Computed properties of VMoFe2As4 (Pm)

VMoFe2As4 was modelled from CrFeAs2 (Pmn21) by replacing 50% of the Cr by Mo in an ordered pattern, then replacing Cr by V.

How was it computed?
The geometry is from r2SCAN (500 eV cutoff) under symmetry constraints. Values from the hybrid HSE06 and PBEsol follow a separate relaxation.

Computing times, on virtual CPUs of a shared AMD EPYC server
Method | k-points | One run
r2SCAN | 11×7×6 | 2.9 min on 2 CPUs
PBEsol | 11×7×6 | 3 min on 1 CPU
HISS | 9×6×5 | 3.2 min on 12 CPUs
HSE06 | 9×6×5 | 2.4 min on 12 CPUs
PBEsol+DMFT (w2dynamics) | 10×6×6 | not given
One run is the wall time to compute the 8-atom cell from scratch, at fixed geometry with those k-points, plus any analysis of its bands, orbitals and charges, which differs between methods. DMFT's k-points and times are for primitive cells, which can have fewer atoms, and one run covers its bands and all the iterations of its loop.

r2SCAN tends to overstate a metal's moments. HSE06 tends to make a metal's bands too wide and its moments too large, so a GGA is often nearer to measurement. The density of states is a broadened average over interpolated bands, and can be 20% or more from the value at the Fermi level itself. Bulk VMoFe2As4 was computed with parallel spins. At its relaxed geometry under PBEsol, one antiparallel start ends about 40 meV per magnetic atom higher, and no other order was tried. That test may not hold for r2SCAN, which finds much larger moments.

Where are the atoms?
The crystal is monoclinic (Pm). Its primitive cell in POSCAR format:
VMoFe2As4
1.0
3.3823 0 0
0 5.7968 -0.0172
0 -0.0187 6.2495
Mo V Fe As
1 1 2 4
Direct
0 0.2484 0.9912
0.5 0.7581 0.4971
0 0.7442 0.1158
0.5 0.248 0.6144
0 0.055 0.3746
0.5 0.9398 0.8834
0 0.5429 0.7129
0.5 0.4636 0.2256

What is known of its stability?
At 0 K, the machine-learned potential PET-OMat-S finds no imaginary vibration in a supercell of 16 atoms.

What does the calculation predict?
Property | Method and value
Formation energy (eV/atom) | r2SCAN gives −0.267, HSE06 gives −0.319, PBEsol gives −0.304
Spin moment per atom (μB) | r2SCAN gives 0.73, HSE06 gives 0.85, PBEsol gives 0.56
Volume per atom (Å³) | r2SCAN gives 15.32, HSE06 gives 15.63, PBEsol gives 14.48
Density of states at E_F (states/eV per atom) | r2SCAN gives 0.46, HSE06 gives 0.28, PBEsol gives 0.68

It has no band gap in r2SCAN, and the states at the Fermi level are mainly Fe d, V d and Mo d. It has none in HISS or HSE06 either. Dynamical mean-field theory (PBEsol+DMFT in w2dynamics; U = 6.6 eV and J = 0.82 eV on Fe d; U = 3.2 eV and J = 0.53 eV on Mo d; U = 4.9 eV and J = 0.64 eV on V d; a static U of 2 eV on As p) describes the paramagnet at 600 K. Such results depend on U and J, and some true Mott insulators stay metals. The paramagnet is a metal whose quasiparticles are damped, so its mass enhancement is rough. It has a mass enhancement of 2.4 and unscreened d moments of up to 1.5 μB.